Relaxed structures: GeBi2Se2Te2

Sheets with different numbers of (0001) layers were taken from layered GeBi2Se2Te2, stacked as in the bulk. Each sheet stands free in vacuum, and its atoms and in-plane lattice relaxed.

A sheet of GeBi2Se2Te2 (R3m), 1 layer, relaxed in rev-vdW-DF2 (Quantum ESPRESSO):
7
Lattice="4.1856 0 0 -2.0928 3.6248 0 0 0 23.8688" pbc="T T F"
Se 0 0 6.459
Ge 2.093 1.208 7.624
Te 0 2.417 9.875
Bi 0 0 11.726
Se 2.093 1.208 13.659
Bi 0 2.417 15.577
Te 0 0 17.411
